Relaxed structures: YCuO2

In YCuO2, a fraction x of the Y atoms was replaced by Ga. Every composition used one cell of 12 atoms with 3 of these sites, and the atoms and the lattice relaxed.

YCuO2 (started in R-3m), relaxed in SCAN+rVV10 (VASP):
{"group": "C2/m", "cell": {"a": 6.092, "b": 3.517, "c": 6.026, "beta": 109.77}, "sites": [["Cu", "2d", 0, 0.5, 0.5], ["O", "4i", 0.1062, 0.5, 0.819], ["Y", "2a", 0, 0, 0]]}

Y2GaCu3O6 (C2/m), relaxed in PBEsol (VASP) (doubtful: it relaxed to a cell whose proportions differ from the given one's by over 8%):
{"group": "C2/m", "cell": {"a": 5.783, "b": 10.018, "c": 5.988, "beta": 109.23}, "sites": [["Cu", "2d", 0, 0.5, 0.5], ["Cu", "4h", 0, 0.1455, 0.5], ["Ga", "2a", 0, 0, 0], ["O", "4i", 0.1341, 0.5, 0.82], ["O", "8j", 0.0899, 0.1508, 0.8205], ["Y", "4g", 0, 0.3331, 0]]}

Y2GaCu3O6 (C2/m), relaxed in r2SCAN (VASP):
{"group": "C2/m", "cell": {"a": 5.798, "b": 10.046, "c": 6.02, "beta": 109.09}, "sites": [["Cu", "2d", 0, 0.5, 0.5], ["Cu", "4h", 0, 0.1441, 0.5], ["Ga", "2a", 0, 0, 0], ["O", "4i", 0.1354, 0.5, 0.8197], ["O", "8j", 0.0896, 0.15, 0.8205], ["Y", "4g", 0, 0.3331, 0]]}

Y2GaCu3O6 (C2/m), relaxed in SCAN+rVV10 (VASP):
{"group": "C2/m", "cell": {"a": 5.782, "b": 10.009, "c": 6.001, "beta": 109.09}, "sites": [["Cu", "2d", 0, 0.5, 0.5], ["Cu", "4h", 0, 0.1468, 0.5], ["Ga", "2a", 0, 0, 0], ["O", "4i", 0.1361, 0.5, 0.8193], ["O", "8j", 0.0894, 0.1501, 0.8201], ["Y", "4g", 0, 0.3331, 0]]}

YGa2Cu3O6 (C2/m), relaxed in PBEsol (VASP) (doubtful: it relaxed to a cell whose proportions differ from the given one's by over 8%):
{"group": "C2/m", "cell": {"a": 5.436, "b": 9.417, "c": 6.002, "beta": 107.71}, "sites": [["Cu", "2d", 0, 0.5, 0.5], ["Cu", "4h", 0, 0.1871, 0.5], ["Ga", "4g", 0, 0.3334, 0], ["O", "4i", 0.0717, 0.5, 0.819], ["O", "8j", 0.1219, 0.1839, 0.8194], ["Y", "2a", 0, 0, 0]]}

YGa2Cu3O6 (C2/m), relaxed in r2SCAN (VASP):
{"group": "C2/m", "cell": {"a": 5.443, "b": 9.433, "c": 6.024, "beta": 107.63}, "sites": [["Cu", "2d", 0, 0.5, 0.5], ["Cu", "4h", 0, 0.1876, 0.5], ["Ga", "4g", 0, 0.3334, 0], ["O", "4i", 0.0711, 0.5, 0.8195], ["O", "8j", 0.1228, 0.1844, 0.82], ["Y", "2a", 0, 0, 0]]}

YGa2Cu3O6 (C2/m), relaxed in SCAN+rVV10 (VASP):
{"group": "C2/m", "cell": {"a": 5.418, "b": 9.399, "c": 6.017, "beta": 107.91}, "sites": [["Cu", "2d", 0, 0.5, 0.5], ["Cu", "4h", 0, 0.1893, 0.5], ["Ga", "4g", 0, 0.3333, 0], ["O", "4i", 0.0692, 0.5, 0.8189], ["O", "8j", 0.1216, 0.1847, 0.8196], ["Y", "2a", 0, 0, 0]]}

GaCuO2 (C2/m), relaxed in SCAN+rVV10 (VASP):
{"group": "C2/m", "cell": {"a": 5.127, "b": 2.96, "c": 5.966, "beta": 106.59}, "sites": [["Cu", "2d", 0, 0.5, 0.5], ["Ga", "2a", 0, 0, 0], ["O", "4i", 0.1079, 0.5, 0.8232]]}
